Relaxed structures: SrSnS3

In SrSnS3, one S atom in 18 (5-fold site) was replaced by As, Sb or Te. All runs used one cell of 30 atoms, in which the atoms and the lattice relaxed.

SrSnS3 (Cmcm), relaxed in HSE06:
{"group": "Cmcm", "cell": {"a": 3.806, "b": 12.708, "c": 9.49}, "sites": [["S", "4c", 0, 0.0711, 0.75], ["S", "8f", 0, 0.365, 0.5442], ["Sn", "4a", 0, 0, 0], ["Sr", "4c", 0, 0.2529, 0.25]]}

SrSnS3 (Cmcm), relaxed in r2SCAN+rVV10:
{"group": "Cmcm", "cell": {"a": 3.806, "b": 12.578, "c": 9.512}, "sites": [["S", "4c", 0, 0.0709, 0.75], ["S", "8f", 0, 0.3629, 0.544], ["Sn", "4a", 0, 0, 0], ["Sr", "4c", 0, 0.2509, 0.25]]}

SrSnS3 (Cmcm), relaxed in CAM-B3LYP:
{"group": "Cmcm", "cell": {"a": 3.821, "b": 12.848, "c": 9.492}, "sites": [["S", "4c", 0, 0.0716, 0.75], ["S", "8f", 0, 0.3673, 0.546], ["Sn", "4a", 0, 0, 0], ["Sr", "4c", 0, 0.2541, 0.25]]}

As substituting for S (5-fold site) in SrSnS3 (Cmcm), 1 in 18, spin-polarized, relaxed in HSE06:
30
Lattice="5.7462 6.389 0.0195 -5.7462 6.389 0.0195 0 0.0295 9.5142" pbc="T T T"
Sn -1.928 6.374 0.022
Sn 0.012 12.763 0.041
S -3.831 8.09 0.451
S -0.019 8.082 0.462
S 3.85 8.082 0.462
Sr 1.915 9.518 2.243
Sr 0.013 3.279 2.395
S -1.973 5.454 2.375
S 1.915 5.525 2.393
Sr -1.928 9.668 2.415
S 0.057 11.843 2.395
S -3.831 8.204 4.336
S 0.014 8.153 4.364
S 3.816 8.153 4.364
Sn -0.03 0.065 4.731
Sn 1.915 6.389 4.803
Sn -1.886 6.454 4.751
S 0.026 4.719 5.197
S 3.805 4.719 5.197
As -3.831 4.709 5.278
Sr 1.915 3.178 7.133
S 0.029 0.931 7.157
Sr -1.859 3.116 7.22
S -1.945 7.32 7.177
S 1.915 7.336 7.171
Sr -0.056 9.505 7.24
S -3.831 4.679 9.039
S 0.011 4.696 9.106
S 3.82 4.696 9.106
Sn 1.915 6.397 9.519

As substituting for S (5-fold site) in SrSnS3 (Cmcm), 1 in 18, spin-polarized, relaxed in PBEsol (doubtful: it relaxed to a cell whose proportions differ from the given one's by over 8%):
30
Lattice="5.7599 6.0179 0.0001 -5.7599 6.0179 0.0001 0 -0.0018 9.7346" pbc="T T T"
Sn -1.926 6.007 0.001
Sn 0.006 12.025 0.001
S -3.84 7.734 0.378
S -0.021 7.729 0.38
S 3.861 7.729 0.38
Sr 1.92 8.915 2.298
Sr 0.012 3.019 2.431
S -1.964 5.183 2.398
S 1.92 5.257 2.432
Sr -1.932 9.037 2.431
S 0.044 11.201 2.399
S -3.84 7.782 4.498
S 0.039 7.819 4.51
S 3.801 7.819 4.51
Sn -1.897 6.011 4.843
Sn 5.737 6.011 4.843
Sn 1.92 6.041 4.89
S 0.052 4.312 5.233
S 3.788 4.312 5.233
As -3.84 4.198 5.285
S 0.014 0.795 7.31
Sr 1.92 3.007 7.309
S -1.934 6.813 7.31
S 1.92 6.875 7.315
Sr -1.866 3.009 7.382
Sr -0.054 9.027 7.382
S -3.84 4.279 9.337
S 0.027 4.289 9.361
S 3.813 4.289 9.361
Sn 1.92 6.008 9.713

As substituting for S (5-fold site) in SrSnS3 (Cmcm), 1 in 18, spin-polarized, relaxed in r2SCAN:
30
Lattice="5.769 6.3737 0.0174 -5.769 6.3737 0.0174 0 0.0262 9.5586" pbc="T T T"
Sn -1.934 6.359 0.018
Sn 0.011 12.733 0.036
S -3.846 8.086 0.451
S -0.02 8.077 0.461
S 3.866 8.077 0.461
Sr 1.923 9.49 2.266
Sr 0.013 3.257 2.403
S -1.975 5.444 2.384
S 1.923 5.512 2.402
Sr -1.936 9.63 2.42
S 0.052 11.818 2.402
S 0.014 8.148 4.38
S 3.832 8.148 4.38
S -3.846 8.193 4.354
Sn -0.027 0.056 4.754
Sn -1.896 6.43 4.772
Sn 1.923 6.376 4.821
S 0.026 4.691 5.22
S 3.82 4.691 5.22
As -3.846 4.681 5.304
S 0.029 0.925 7.188
Sr -1.866 3.119 7.249
Sr 1.923 3.179 7.166
S -1.952 7.299 7.205
S 1.923 7.317 7.202
Sr -0.057 9.493 7.266
S -3.846 4.65 9.085
S 0.013 4.667 9.145
S 3.833 4.667 9.145
Sn 1.923 6.38 9.562

As substituting for S (5-fold site) in SrSnS3 (Cmcm), 1 in 18, spin-polarized, relaxed in r2SCAN+rVV10:
30
Lattice="5.7465 6.3093 0.0149 -5.7465 6.3093 0.0149 0 0.0222 9.5451" pbc="T T T"
Sn -1.926 6.294 0.015
Sn 0.011 12.603 0.029
S -3.831 8.02 0.443
S -0.022 8.011 0.452
S 3.853 8.011 0.452
Sr 1.915 9.38 2.27
Sr 0.013 3.208 2.397
S -1.966 5.392 2.378
S 1.915 5.463 2.397
Sr -1.929 9.517 2.412
S 0.051 11.701 2.392
S -3.831 8.119 4.349
S 0.015 8.082 4.375
S 3.816 8.082 4.375
Sn -0.026 0.05 4.744
Sn 1.915 6.313 4.812
Sn -1.89 6.359 4.759
S 0.026 4.626 5.207
S 3.805 4.626 5.207
As -3.831 4.611 5.295
S 0.029 0.905 7.175
Sr -1.856 3.102 7.235
Sr 1.915 3.157 7.156
S -1.944 7.214 7.19
S 1.915 7.24 7.189
Sr -0.059 9.412 7.25
S -3.831 4.583 9.082
S 0.015 4.603 9.134
S 3.816 4.603 9.134
Sn 1.915 6.315 9.545

As substituting for S (5-fold site) in SrSnS3 (Cmcm), 1 in 18, spin-polarized, relaxed in CAM-B3LYP:
30
Lattice="5.7652 6.4658 0.0241 -5.7652 6.4658 0.0241 0 0.0366 9.5188" pbc="T T T"
Sn -5.754 6.454 0.028
Sn -1.933 6.454 0.028
S -3.843 8.158 0.475
S -0.013 8.151 0.484
S 3.857 8.151 0.484
Sr 1.922 9.66 2.231
Sr 0.013 3.332 2.398
S -1.97 5.517 2.376
S 1.922 5.578 2.396
Sr -1.935 9.798 2.422
S 0.048 11.983 2.4
S -3.843 8.286 4.326
S 0.009 8.213 4.355
S 3.835 8.213 4.355
Sn -0.026 0.075 4.736
Sn -1.895 6.541 4.76
Sn 1.922 6.456 4.811
S 0.023 4.803 5.22
S 3.82 4.803 5.22
As -3.843 4.818 5.3
Sr 1.922 3.205 7.139
S 0.022 0.961 7.168
Sr -1.87 3.141 7.232
S -1.943 7.427 7.192
S 1.922 7.429 7.179
Sr -0.052 9.607 7.257
S -3.843 4.773 9.027
S 0.009 4.787 9.096
S 3.835 4.787 9.096
Sn 1.922 6.475 9.529

Sb substituting for S (5-fold site) in SrSnS3 (Cmcm), 1 in 18, spin-polarized, relaxed in HSE06:
30
Lattice="5.791 6.418 0.0214 -5.791 6.418 0.0214 0 0.028 9.5537" pbc="T T T"
Sn -5.771 6.398 0.025
Sn -1.95 6.398 0.025
S -3.861 8.114 0.454
S -0.028 8.092 0.487
S 3.889 8.092 0.487
Sr 1.93 9.543 2.144
Sr 0.022 3.323 2.41
S -2.001 5.481 2.359
S 1.93 5.576 2.408
Sr -1.953 9.741 2.431
S 0.071 11.899 2.381
S -3.861 8.263 4.349
S 0.02 8.212 4.398
S 3.841 8.212 4.398
Sn -0.085 0.111 4.74
Sn 1.93 6.416 4.846
Sn -1.845 6.529 4.762
Sb -3.861 4.62 5.212
S 0.05 4.765 5.225
S 3.81 4.765 5.225
S 0.047 0.928 7.202
Sr 1.93 3.178 7.154
S -1.977 7.346 7.224
S 1.93 7.386 7.219
Sr -1.835 3.088 7.342
Sr -0.095 9.506 7.364
S -3.861 4.697 9.041
S 0.028 4.72 9.14
S 3.833 4.72 9.14
Sn 1.93 6.407 9.557

Sb substituting for S (5-fold site) in SrSnS3 (Cmcm), 1 in 18, spin-polarized, relaxed in PBEsol (doubtful: it relaxed to a cell whose proportions differ from the given one's by over 8%):
30
Lattice="5.8249 6.007 -0.0101 -5.8249 6.007 -0.0101 0 -0.0214 9.8029" pbc="T T T"
Sn -1.954 5.987 -0.009
Sn 0.012 11.994 -0.019
S -3.883 7.713 0.361
S -0.039 7.695 0.388
S 3.922 7.695 0.388
Sr 1.942 8.868 2.198
Sr 0.023 3.041 2.442
S -2.005 5.172 2.383
S 1.942 5.282 2.442
Sr -1.965 9.048 2.432
S 0.063 11.179 2.373
S -3.883 7.767 4.516
S 0.092 7.865 4.532
S 3.791 7.865 4.532
Sn -1.842 6.044 4.831
Sn 5.725 6.044 4.831
Sn 1.942 6.022 4.928
Sb -3.883 4.1 5.328
S 0.073 4.314 5.259
S 3.811 4.314 5.259
Sr 1.942 2.967 7.349
S 0.049 0.738 7.362
S -1.99 6.745 7.352
S 1.942 6.858 7.37
Sr -1.834 2.935 7.517
Sr -0.108 8.942 7.507
S -3.883 4.244 9.37
S 0.043 4.254 9.422
S 3.84 4.254 9.422
Sn 1.942 5.963 9.764

Sb substituting for S (5-fold site) in SrSnS3 (Cmcm), 1 in 18, spin-polarized, relaxed in r2SCAN:
30
Lattice="5.8179 6.4001 0.0177 -5.8179 6.4001 0.0177 0 0.0222 9.6002" pbc="T T T"
Sn -5.8 6.381 0.018
Sn -1.957 6.381 0.018
S -3.879 8.108 0.453
S -0.032 8.087 0.486
S 3.911 8.087 0.486
Sr 1.939 9.51 2.166
Sr 0.023 3.296 2.416
S -2.004 5.466 2.367
S 1.939 5.559 2.417
Sr -1.962 9.696 2.433
S 0.065 11.866 2.384
S -3.879 8.247 4.364
S 0.024 8.207 4.411
S 3.855 8.207 4.411
Sn -1.852 6.502 4.776
Sn 5.731 6.502 4.776
Sn 1.939 6.398 4.864
S 0.051 4.733 5.249
S 3.828 4.733 5.249
Sb -3.879 4.591 5.253
S 0.049 0.917 7.231
Sr 1.939 3.176 7.188
S -1.988 7.317 7.249
S 1.939 7.363 7.251
Sr -1.839 3.087 7.373
Sr -0.1 9.487 7.391
S -3.879 4.662 9.091
S 0.032 4.686 9.181
S 3.847 4.686 9.181
Sn 1.939 6.386 9.601

Sb substituting for S (5-fold site) in SrSnS3 (Cmcm), 1 in 18, spin-polarized, relaxed in r2SCAN+rVV10:
30
Lattice="5.7948 6.3339 0.0158 -5.7948 6.3339 0.0158 0 0.0191 9.5809" pbc="T T T"
S -3.863 8.04 0.445
S -0.036 8.018 0.478
S 3.9 8.018 0.478
Sr 1.932 9.394 2.175
Sr 0.023 3.248 2.408
S -1.998 5.41 2.361
S 1.932 5.511 2.414
Sr -1.954 9.582 2.423
S 0.066 11.744 2.377
S 0.027 8.143 4.403
S 3.836 8.143 4.403
S -3.863 8.169 4.356
Sn -1.845 6.43 4.757
Sn 5.708 6.43 4.757
Sn 1.932 6.335 4.855
Sb -3.863 4.526 5.248
S 0.05 4.667 5.234
S 3.813 4.667 5.234
S 0.051 0.895 7.212
Sr 1.932 3.153 7.175
S -1.982 7.229 7.228
S 1.932 7.287 7.234
Sr -1.825 3.069 7.351
Sr -0.106 9.403 7.367
S -3.863 4.594 9.081
S 0.035 4.622 9.167
S 3.828 4.622 9.167
Sn -5.776 6.332 9.595
Sn -1.95 6.332 9.595
Sn 1.932 6.323 9.58

Sb substituting for S (5-fold site) in SrSnS3 (Cmcm), 1 in 18, spin-polarized, relaxed in CAM-B3LYP:
30
Lattice="5.8086 6.505 0.0222 -5.8086 6.505 0.0222 0 0.0296 9.5555" pbc="T T T"
Sn -5.793 6.494 0.027
Sn -1.952 6.494 0.027
S -3.872 8.196 0.478
S -0.016 8.178 0.507
S 3.889 8.178 0.507
Sr 1.936 9.725 2.123
S -1.986 5.555 2.349
Sr 0.023 3.375 2.408
S 1.936 5.625 2.404
Sr -1.96 9.88 2.43
S 0.05 12.06 2.371
S -3.872 8.357 4.336
S 0.009 8.268 4.383
S 3.864 8.268 4.383
Sn -0.079 0.117 4.747
Sn 1.936 6.479 4.848
Sn -1.857 6.622 4.769
Sb -3.872 4.745 5.236
S 0.048 4.85 5.241
S 3.825 4.85 5.241
S 0.036 0.963 7.217
Sr 1.936 3.211 7.156
S -1.972 7.468 7.239
S 1.936 7.478 7.222
Sr -1.853 3.111 7.354
Sr -0.083 9.616 7.377
S -3.872 4.799 9.017
S 0.022 4.814 9.121
S 3.85 4.814 9.121
Sn 1.936 6.487 9.563

Te substituting for S (5-fold site) in SrSnS3 (Cmcm), 1 in 18, relaxed in HSE06:
30
Lattice="5.7725 6.4072 -0.0059 -5.7725 6.4072 -0.0059 0 -0.009 9.554" pbc="T T T"
Sn -5.763 6.406 -0.001
Sn -1.934 6.406 -0.001
S -3.848 8.128 0.415
S -0.014 8.102 0.442
S 3.863 8.102 0.442
Sr 1.924 9.6 2.152
S -1.954 5.497 2.341
S 0.03 11.905 2.335
Sr 0.013 3.293 2.392
S 1.924 5.539 2.384
Sr -1.937 9.7 2.386
S -3.848 8.15 4.34
S 0.003 8.163 4.366
S 3.845 8.163 4.366
Sn -1.839 6.471 4.746
Sn 5.687 6.471 4.746
Sn 1.924 6.401 4.802
Te -3.848 4.485 5.126
S 0.04 4.717 5.198
S 3.809 4.717 5.198
Sr 1.924 3.143 7.149
S 0.032 0.896 7.185
S -1.956 7.303 7.179
S 1.924 7.332 7.185
Sr -1.858 3.087 7.311
Sr -0.066 9.494 7.305
S -3.848 4.683 9.083
S 0.022 4.68 9.123
S 3.827 4.68 9.123
Sn 1.924 6.374 9.539

Te substituting for S (5-fold site) in SrSnS3 (Cmcm), 1 in 18, relaxed in PBEsol:
30
Lattice="5.7668 6.2522 0.0014 -5.7668 6.2522 0.0014 0 0.0021 9.5764" pbc="T T T"
Sn -5.755 6.241 0.009
Sn -1.934 6.241 0.009
S -3.845 7.986 0.4
S -0.029 7.963 0.423
S 3.873 7.963 0.423
Sr 1.922 9.297 2.175
Sr 0.016 3.186 2.401
S -1.974 5.346 2.358
S 1.922 5.422 2.405
Sr -1.938 9.438 2.403
S 0.052 11.598 2.359
S -3.845 8.019 4.38
S 0.006 8.051 4.406
S 3.838 8.051 4.406
Sn -1.836 6.323 4.761
Sn 1.922 6.258 4.83
Sn 5.681 6.323 4.761
Te -3.845 4.312 5.112
S 0.042 4.55 5.2
S 3.802 4.55 5.2
S 0.035 0.878 7.198
Sr 1.922 3.101 7.174
S -1.957 7.13 7.199
S 1.922 7.192 7.207
Sr -1.84 3.069 7.321
Sr -0.083 9.321 7.323
S -3.845 4.511 9.129
S 0.034 4.516 9.181
S 3.81 4.516 9.181
Sn 1.922 6.238 9.563

Te substituting for S (5-fold site) in SrSnS3 (Cmcm), 1 in 18, relaxed in r2SCAN:
30
Lattice="5.7959 6.4008 -0.0037 -5.7959 6.4008 -0.0037 0 -0.0056 9.5923" pbc="T T T"
Sn -5.786 6.398 0
Sn -1.942 6.398 0
S -3.864 8.132 0.421
S -0.017 8.108 0.447
S 3.881 8.108 0.447
Sr 1.932 9.581 2.174
S 0.027 11.891 2.349
Sr 0.014 3.277 2.401
S -1.959 5.49 2.352
S 1.932 5.533 2.398
Sr -1.946 9.678 2.398
S -3.864 8.161 4.356
S 0.004 8.17 4.381
S 3.86 8.17 4.381
Sn 1.932 6.393 4.824
Sn -1.846 6.468 4.765
Sn 5.709 6.468 4.765
Te -3.864 4.477 5.156
S 0.038 4.699 5.225
S 3.826 4.699 5.225
S 0.032 0.899 7.211
Sr 1.932 3.152 7.179
S -1.964 7.299 7.208
S 1.932 7.329 7.215
Sr -1.861 3.097 7.34
Sr -0.07 9.498 7.336
S -3.864 4.668 9.124
S 0.025 4.665 9.16
S 3.839 4.665 9.16
Sn 1.932 6.372 9.58

Te substituting for S (5-fold site) in SrSnS3 (Cmcm), 1 in 18, relaxed in r2SCAN+rVV10:
30
Lattice="5.775 6.3426 -0.0024 -5.775 6.3426 -0.0024 0 -0.0036 9.5701" pbc="T T T"
Sn -5.765 6.337 0.001
Sn -1.935 6.337 0.001
S -0.022 8.047 0.444
S 3.872 8.047 0.444
S -3.85 8.068 0.419
Sr 1.925 9.47 2.18
S -1.955 5.439 2.349
S 0.03 11.782 2.347
Sr 0.015 3.235 2.395
S 1.925 5.492 2.396
Sr -1.94 9.577 2.393
S -3.85 8.1 4.349
S 0.003 8.112 4.373
S 3.847 8.112 4.373
Sn 1.925 6.339 4.817
Sn -1.84 6.41 4.754
Sn 5.69 6.41 4.754
Te -3.85 4.426 5.143
S 0.038 4.645 5.214
S 3.812 4.645 5.214
S 0.031 0.886 7.193
Sr 1.925 3.136 7.165
S -1.956 7.229 7.191
S 1.925 7.271 7.2
Sr -1.849 3.09 7.318
Sr -0.076 9.432 7.316
S -3.85 4.607 9.106
S 0.029 4.613 9.144
S 3.821 4.613 9.144
Sn 1.925 6.321 9.559

Te substituting for S (5-fold site) in SrSnS3 (Cmcm), 1 in 18, relaxed in CAM-B3LYP:
30
Lattice="5.792 6.4852 -0.0091 -5.792 6.4852 -0.0091 0 -0.0138 9.5573" pbc="T T T"
Sn -5.784 6.49 -0.004
Sn -1.939 6.49 -0.004
S -3.861 8.2 0.431
S -0.006 8.177 0.456
S 3.868 8.177 0.456
Sr 1.931 9.757 2.149
S -1.942 5.563 2.332
S 0.011 12.048 2.323
Sr 0.014 3.34 2.387
S 1.931 5.586 2.375
Sr -1.945 9.825 2.378
S -3.861 8.222 4.323
S -0.002 8.213 4.347
S 3.863 8.213 4.347
Sn -1.848 6.547 4.746
Sn 5.709 6.547 4.746
Sn 1.931 6.462 4.797
Te -3.861 4.589 5.152
S 0.038 4.796 5.207
S 3.823 4.796 5.207
Sr 1.931 3.163 7.148
S 0.024 0.917 7.193
S -1.955 7.402 7.184
S 1.931 7.414 7.185
Sr -1.874 3.102 7.321
Sr -0.057 9.588 7.312
S -3.861 4.767 9.074
S 0.018 4.762 9.1
S 3.844 4.762 9.1
Sn 1.931 6.442 9.54
